Orthorhombic Sc7Sn2Te2 from first principles

This crystal was derived from Sc7Ge2Te2 (Imm2) by replacing Ge by Sn.

r2SCAN: meta-GGA DFT (VASP), gave the structure
PBEsol: plane-wave DFT (VASP), relaxed for itself
PET-OMat-S: machine-learned potential, relaxed for itself
BEEF-vdW: plane-wave DFT (VASP), at the r2SCAN geometry

Computing times, on virtual CPUs of a shared Intel Xeon server
Method | k-points | One run
r2SCAN (VASP) | 8×8×8 | 4.5 min on 16 CPUs
PBEsol (VASP) | 8×8×8 | 3 min on 12 CPUs
BEEF-vdW (VASP) | 8×8×8 | 5.2 min on 8 CPUs
PET-OMat-S | n/a | under 1 s on 1 CPU
One run is the wall time to compute the 11-atom cell from scratch, at fixed geometry with those k-points, plus any analysis of its bands, orbitals and charges, which differs between methods.

BEEF-vdW is a GGA with nonlocal correlation for dispersion forces, fitted with surface chemistry in mind. The density of states is a broadened average over interpolated bands, and can be 20% or more from the value at the Fermi level itself.

data_Sc7Sn2Te2
_symmetry_space_group_name_H-M 'Imm2'
_symmetry_Int_Tables_number 44
_cell_length_a 4.203
_cell_length_b 14.02
_cell_length_c 9.053
_cell_angle_alpha 90
_cell_angle_beta 90
_cell_angle_gamma 90
loop_
_atom_site_label
_atom_site_fract_x
_atom_site_fract_y
_atom_site_fract_z
Sc1 0 0 0.0026
Sc2 0 0.1251 0.4011
Sc3 0 0.3181 0.6227
Sc4 0 0.3534 0.2339
Sn1 0 0.2301 0.9255
Te1 0 0 0.6613
Te2 0.5 0 0.2616

Property | Method and value
Formation energy (eV/atom) | r2SCAN gives −0.823, PBEsol gives −0.775, PET-OMat-S gives −0.717
Volume per atom (Å³) | r2SCAN gives 24.25, PBEsol gives 23.36, PET-OMat-S gives 24.34
Bulk modulus (GPa) | PET-OMat-S gives 67
Density of states within 0.4 eV of E_F (states/eV per atom) | r2SCAN gives 0.99, PBEsol gives 1.13, BEEF-vdW gives 1.15

It has no band gap in r2SCAN, and the states at the Fermi level are mainly Sc d.

At 0 K, PET-OMat-S finds no imaginary vibration in a supercell of 22 atoms.